Lu2MnPtO6 (P21/c)

The starting structure is that of Gd2ZnPtO6 (P21/c), with Zn replaced by Mn, and Gd replaced by Lu. With the Lu_3 pseudopotential, Lu's bonds to O and F come out up to about 1% shorter than in all-electron runs with the same functional, and volumes up to 4% smaller.

Method
VASP relaxed the atoms and the lattice in PBE+U, with PBE PAW potentials (O, Mn_pv, Lu_3, Pt), a 520 eV cutoff, Gaussian smearing of 0.05 eV, U = 3.9 eV on Mn d and 5×4×3 k-points along the computed cell's own vectors. r2SCAN was run once at that geometry, with no U, from the same starting spins. The spins are collinear and spin–orbit coupling is left out, so no moment has an orbital part. An atom's moment is the part within a sphere round it, so the atoms' moments needn't add up to the cell's. In a test, such moments on V to Ni lay typically 0.2 to 0.4 μB from measured ordered moments. In a test, a search of spin orders like the one below ended with antiparallel spins for three in four known antiferromagnets, and with parallel ones for seven in eight ferromagnets.

Computing times, on virtual CPUs of a shared Intel Xeon server
Method | k-points | Work | Runs | Total CPU time
PBE+U (VASP) | 5×4×3 | 1 cell of 20 atoms, relaxed | 4 | 79 min
r2SCAN (VASP) | 5×4×3 | 1 cell of 20 atoms, fixed geometry | 1 | 39 min
A total includes any relaxation, mostly from another method's geometry, and further runs for band edges, spin states, other properties or references, whose cells and meshes can differ.

The PBE+U formation energy is against the pure elements, each relaxed by the same method but with no U on Mn. It includes the fitted corrections of Wang et al. (2021) that the Materials Project uses: −0.687 eV for each O and −1.668 eV for each Mn. In a test on known compounds, such values lay typically 0.05 eV per atom from measured enthalpies, and over 0.18 in one case of ten. It doesn't show whether the crystal is stable against other compounds.

Structure
The crystal is monoclinic (P21/c). Its 20-atom cell in JSON:
{"lattice_angstrom": [[5.3095, 0.0, -0.0237], [0.0, 5.67, 0.0], [-5.3111, 0.0, 7.8728]], "species": ["O", "O", "O", "O", "O", "O", "O", "O", "O", "O", "O", "O", "Mn", "Mn", "Lu", "Lu", "Lu", "Lu", "Pt", "Pt"], "fractional": [[0.3837, 0.0674, 0.239], [0.6163, 0.9326, 0.761], [0.6163, 0.5674, 0.261], [0.3837, 0.4326, 0.739], [0.8977, 0.6997, 0.0785], [0.1023, 0.3003, 0.9215], [0.1023, 0.1997, 0.4215], [0.8977, 0.8003, 0.5785], [0.7575, 0.1878, 0.0679], [0.2425, 0.8122, 0.9321], [0.2425, 0.6878, 0.4321], [0.7575, 0.3122, 0.5679], [0.5, 0.0, 0.5], [0.5, 0.5, 0.0], [0.2252, 0.4273, 0.2537], [0.7748, 0.5727, 0.7463], [0.7748, 0.9273, 0.2463], [0.2252, 0.0727, 0.7537], [0.0, 0.0, 0.0], [0.0, 0.5, 0.5]]}

Spin moments in μB, in the same order of atoms:
PBE+U: 0.02 0.02 −0.02 −0.02 −0.02 −0.02 0.02 0.02 −0.02 −0.02 0.02 0.02 4.52 −4.52 0.00 0.00 0.00 0.00 −0.06 0.06
r2SCAN: 0.03 0.03 −0.03 −0.03 −0.04 −0.04 0.04 0.04 −0.04 −0.04 0.04 0.04 4.38 −4.38 0.00 0.00 0.00 0.00 −0.09 0.09

Results
Net spin moment of the 20-atom cell: PBE+U gives 0.00 μB, r2SCAN gives 0.00 μB
Formation energy: PBE+U gives −2.749 eV/atom
Volume: PBE+U gives 11.81 Å³ per atom

In PBE+U the state given has antiparallel spins that cancel, and a gap at the computed k-points. Its spins started with sizes of 5 μB on Mn. The crystal was first relaxed from a start with parallel spins, and one other pattern of signs was then tried at that geometry. That lay 3 meV per atom of Mn below the first state, so it was relaxed in its turn and is the one given. The first had parallel spins, with a net moment of 10.00 μB for this cell. So small a difference leaves the true order open. The relaxation kept the symmetry of the atoms and their starting spins. Any distortions of under 0.02 Å were then averaged out.